Relaxed structures: V3Ge

In V3Ge, one V atom in 24 was replaced by Cu, In or Sn. All runs used one cell of 32 atoms, in which the atoms and the lattice relaxed.

V3Ge (Pm-3n), relaxed in r2SCAN+rVV10:
{"group": "Pm-3n", "cell": {"a": 4.724}, "sites": [["Ge", "2a", 0, 0, 0], ["V", "6d", 0, 0.25, 0.5]]}

Cu substituting for V in V3Ge (Pm-3n), 1 in 24, relaxed in r2SCAN:
{"group": "I-4m2", "cell": {"a": 9.454, "c": 9.467}, "sites": [["Cu", "2a", 0, 0, 0], ["Ge", "8i", 0, 0.2511, 0.8726], ["Ge", "8i", 0, 0.2517, 0.3753], ["V", "2b", 0, 0, 0.5], ["V", "2c", 0, 0.5, 0.25], ["V", "2d", 0, 0.5, 0.75], ["V", "4e", 0, 0, 0.2599], ["V", "4f", 0, 0.5, 0.5019], ["V", "16j", 0.1253, 0.2508, 0.1268], ["V", "16j", 0.1268, 0.2505, 0.6257]]}

Cu substituting for V in V3Ge (Pm-3n), 1 in 24, relaxed in PBEsol:
{"group": "I-4m2", "cell": {"a": 9.393, "c": 9.413}, "sites": [["Cu", "2a", 0, 0, 0], ["Ge", "8i", 0, 0.2506, 0.8722], ["Ge", "8i", 0, 0.2522, 0.3756], ["V", "2b", 0, 0, 0.5], ["V", "2c", 0, 0.5, 0.25], ["V", "2d", 0, 0.5, 0.75], ["V", "4e", 0, 0, 0.2612], ["V", "4f", 0, 0.5, 0.503], ["V", "16j", 0.1247, 0.2506, 0.1267], ["V", "16j", 0.1273, 0.2507, 0.6255]]}

Cu substituting for V in V3Ge (Pm-3n), 1 in 24, relaxed in r2SCAN+rVV10:
{"group": "I-4m2", "cell": {"a": 9.429, "c": 9.446}, "sites": [["Cu", "2a", 0, 0, 0], ["Ge", "8i", 0, 0.251, 0.8727], ["Ge", "8i", 0, 0.2516, 0.3753], ["V", "2b", 0, 0, 0.5], ["V", "2c", 0, 0.5, 0.25], ["V", "2d", 0, 0.5, 0.75], ["V", "4e", 0, 0, 0.2596], ["V", "4f", 0, 0.5, 0.5018], ["V", "16j", 0.1251, 0.2507, 0.1267], ["V", "16j", 0.1266, 0.2505, 0.6257]]}

Cu substituting for V in V3Ge (Pm-3n), 1 in 24, relaxed in HSE06:
{"group": "I-4m2", "cell": {"a": 9.43, "c": 9.42}, "sites": [["Cu", "2d", 0, 0.5, 0.75], ["Ge", "8i", 0, 0.2481, 0.877], ["Ge", "8i", 0, 0.2485, 0.3752], ["V", "2a", 0, 0, 0], ["V", "2b", 0, 0, 0.5], ["V", "2c", 0, 0.5, 0.25], ["V", "4e", 0, 0, 0.2496], ["V", "4f", 0, 0.5, 0.011], ["V", "16j", 0.1262, 0.25, 0.1239], ["V", "16j", 0.1264, 0.2485, 0.6229]]}

In substituting for V in V3Ge (Pm-3n), 1 in 24, relaxed in r2SCAN:
{"group": "I-4m2", "cell": {"a": 9.54, "c": 9.513}, "sites": [["Ge", "8i", 0, 0.2393, 0.881], ["Ge", "8i", 0, 0.2463, 0.3739], ["In", "2d", 0, 0.5, 0.75], ["V", "2a", 0, 0, 0], ["V", "2b", 0, 0, 0.5], ["V", "2c", 0, 0.5, 0.25], ["V", "4e", 0, 0, 0.2506], ["V", "4f", 0, 0.5, 0.0212], ["V", "16j", 0.126, 0.2468, 0.6215], ["V", "16j", 0.127, 0.2502, 0.1249]]}

In substituting for V in V3Ge (Pm-3n), 1 in 24, relaxed in PBEsol:
{"group": "I-4m2", "cell": {"a": 9.477, "c": 9.464}, "sites": [["Ge", "8i", 0, 0.2395, 0.8818], ["Ge", "8i", 0, 0.2462, 0.374], ["In", "2d", 0, 0.5, 0.75], ["V", "2a", 0, 0, 0], ["V", "2b", 0, 0, 0.5], ["V", "2c", 0, 0.5, 0.25], ["V", "4e", 0, 0, 0.25], ["V", "4f", 0, 0.5, 0.0215], ["V", "16j", 0.1257, 0.2472, 0.6217], ["V", "16j", 0.1274, 0.25, 0.1251]]}

In substituting for V in V3Ge (Pm-3n), 1 in 24, relaxed in r2SCAN+rVV10:
{"group": "I-4m2", "cell": {"a": 9.515, "c": 9.491}, "sites": [["Ge", "8i", 0, 0.2395, 0.8811], ["Ge", "8i", 0, 0.2464, 0.374], ["In", "2d", 0, 0.5, 0.75], ["V", "2a", 0, 0, 0], ["V", "2b", 0, 0, 0.5], ["V", "2c", 0, 0.5, 0.25], ["V", "4e", 0, 0, 0.2505], ["V", "4f", 0, 0.5, 0.0209], ["V", "16j", 0.1259, 0.247, 0.6217], ["V", "16j", 0.1269, 0.2502, 0.125]]}

In substituting for V in V3Ge (Pm-3n), 1 in 24, relaxed in HSE06:
{"group": "I-4m2", "cell": {"a": 9.512, "c": 9.45}, "sites": [["Ge", "8i", 0, 0.2387, 0.8802], ["Ge", "8i", 0, 0.2457, 0.3737], ["In", "2d", 0, 0.5, 0.75], ["V", "2a", 0, 0, 0], ["V", "2b", 0, 0, 0.5], ["V", "2c", 0, 0.5, 0.25], ["V", "4e", 0, 0, 0.2504], ["V", "4f", 0, 0.5, 0.023], ["V", "16j", 0.1264, 0.2459, 0.621], ["V", "16j", 0.1268, 0.2507, 0.1243]]}

Sn substituting for V in V3Ge (Pm-3n), 1 in 24, relaxed in r2SCAN:
{"group": "I-4m2", "cell": {"a": 9.549, "c": 9.508}, "sites": [["Ge", "8i", 0, 0.2366, 0.8818], ["Ge", "8i", 0, 0.2464, 0.374], ["Sn", "2d", 0, 0.5, 0.75], ["V", "2a", 0, 0, 0], ["V", "2b", 0, 0, 0.5], ["V", "2c", 0, 0.5, 0.25], ["V", "4e", 0, 0, 0.2515], ["V", "4f", 0, 0.5, 0.0203], ["V", "16j", 0.1258, 0.2473, 0.6221], ["V", "16j", 0.1267, 0.2505, 0.1251]]}

Sn substituting for V in V3Ge (Pm-3n), 1 in 24, relaxed in PBEsol:
{"group": "I-4m2", "cell": {"a": 9.488, "c": 9.457}, "sites": [["Ge", "8i", 0, 0.2368, 0.8822], ["Ge", "8i", 0, 0.2463, 0.374], ["Sn", "2d", 0, 0.5, 0.75], ["V", "2a", 0, 0, 0], ["V", "2b", 0, 0, 0.5], ["V", "2c", 0, 0.5, 0.25], ["V", "4e", 0, 0, 0.2514], ["V", "4f", 0, 0.5, 0.0208], ["V", "16j", 0.1257, 0.2477, 0.6223], ["V", "16j", 0.1271, 0.2503, 0.1251]]}

Sn substituting for V in V3Ge (Pm-3n), 1 in 24, relaxed in r2SCAN+rVV10:
{"group": "I-4m2", "cell": {"a": 9.523, "c": 9.487}, "sites": [["Ge", "8i", 0, 0.2368, 0.8818], ["Ge", "8i", 0, 0.2465, 0.3739], ["Sn", "2d", 0, 0.5, 0.75], ["V", "2a", 0, 0, 0], ["V", "2b", 0, 0, 0.5], ["V", "2c", 0, 0.5, 0.25], ["V", "4e", 0, 0, 0.2515], ["V", "4f", 0, 0.5, 0.02], ["V", "16j", 0.1257, 0.2475, 0.6222], ["V", "16j", 0.1267, 0.2504, 0.1251]]}

Sn substituting for V in V3Ge (Pm-3n), 1 in 24, relaxed in HSE06:
{"group": "I-4m2", "cell": {"a": 9.516, "c": 9.45}, "sites": [["Ge", "8i", 0, 0.2359, 0.8812], ["Ge", "8i", 0, 0.2457, 0.3738], ["Sn", "2d", 0, 0.5, 0.75], ["V", "2a", 0, 0, 0], ["V", "2b", 0, 0, 0.5], ["V", "2c", 0, 0.5, 0.25], ["V", "4e", 0, 0, 0.2512], ["V", "4f", 0, 0.5, 0.0219], ["V", "16j", 0.1261, 0.2464, 0.6218], ["V", "16j", 0.1265, 0.251, 0.1245]]}
